Zn6HgSe3Te4 (R3m)

Zn6HgSe3Te4 was built from Cd6HgSe3Te4 (R3m; itself made from CdTe by substitution) by replacing Cd by Zn.

r2SCAN: meta-GGA DFT, gave the structure
HSE06: hybrid DFT, relaxed for itself
PBEsol: plane-wave DFT, relaxed for itself

Computing times, on virtual CPUs of a shared AMD EPYC server
Method | k-points | One run
r2SCAN | 7×7×7 | 3.1 min on 2 CPUs
PBEsol | 7×7×7 | 3.7 min on 1 CPU
r2SCAN+SOC | 7×7×7 | 2.8 min on 6 CPUs
HISS | 4×4×4 | 93 s on 6 CPUs
HSE06 | 4×4×4 | 89 s on 6 CPUs
One run is the wall time to compute the 14-atom cell from scratch, at fixed geometry with those k-points, plus any analysis of its bands, orbitals and charges, which differs between methods. Semilocal runs correct the energies, forces and stresses of HISS and HSE06 for a coarse k-mesh, and a single run's time leaves them out.

Spin-orbit coupling is left out of the properties listed below, though the crystal holds Hg and Te. The HSE06 k-mesh is coarse, which can put its gap about 0.1 eV off.

Property | Method and value
Band gap (eV) | r2SCAN gives 0.20, HSE06 gives 0.62, PBEsol gives 0.00
Formation energy (eV/atom) | r2SCAN gives −0.574, HSE06 gives −0.626, PBEsol gives −0.426
Volume per atom (Å³) | r2SCAN gives 26.94, HSE06 gives 27.33, PBEsol gives 26.37
Harmonic-mean electron mass (m_e) | HSE06 gives 0.109
Harmonic-mean hole mass (m_e) | HSE06 gives 0.29

The r2SCAN gap is so narrow that the bands may be crossed or inverted. The hybrid HISS in a DFT program disagrees on the band gap, giving 0.94 eV.

At 0 K, r2SCAN finds no imaginary vibration at the zone centre.

The crystal is trigonal (R3m). Its primitive cell in POSCAR format:
Zn6HgSe3Te4
1.0
4.2314 0 0
-2.1157 -3.6645 0
0 2.443 -24.326
Se Zn Te Hg
3 6 4 1
Direct
0.0362 0.0723 0.1085
0.1775 0.355 0.5325
0.3262 0.6525 0.9787
0.0024 0.0049 0.0073
0.7126 0.4252 0.1379
0.4283 0.8566 0.285
0.1439 0.2878 0.4317
0.854 0.7079 0.5619
0.5697 0.1393 0.709
0.7488 0.4977 0.2465
0.4644 0.9288 0.3932
0.8902 0.7804 0.6707
0.6056 0.2113 0.8169
0.2901 0.5802 0.8703